Relaxed structures: Ni3S2

In Ni3S2, every Ni atom was replaced by Mg or Al. Each began in the structure of Ni3S2, and the atoms and the lattice relaxed within its symmetry.

Mg3S2 (R32), unstable to distortion according to a learned potential, relaxed in PBE (VASP):
{"group": "R32", "cell": {"a": 6.154, "c": 9.692}, "sites": [["Mg", "9e", 0, 0.6552, 0.5], ["S", "6c", 0, 0, 0.3291]]}

Mg3S2 (R32), unstable to distortion according to a learned potential, relaxed in LDA (CP2K):
{"group": "R32", "cell": {"a": 6.08, "c": 9.691}, "sites": [["Mg", "9e", 0, 0.6527, 0.5], ["S", "6c", 0, 0, 0.3321]]}

Al3S2 (R32), unstable to distortion according to a learned potential, relaxed in PBE (VASP):
{"group": "R32", "cell": {"a": 7.536, "c": 7.578}, "sites": [["Al", "9e", 0, 0.6063, 0.5], ["S", "6c", 0, 0, 0.2427]]}

Al3S2 (R32), unstable to distortion according to a learned potential, relaxed in LDA (CP2K):
{"group": "R32", "cell": {"a": 7.385, "c": 7.416}, "sites": [["Al", "9e", 0, 0.6059, 0.5], ["S", "6c", 0, 0, 0.2477]]}
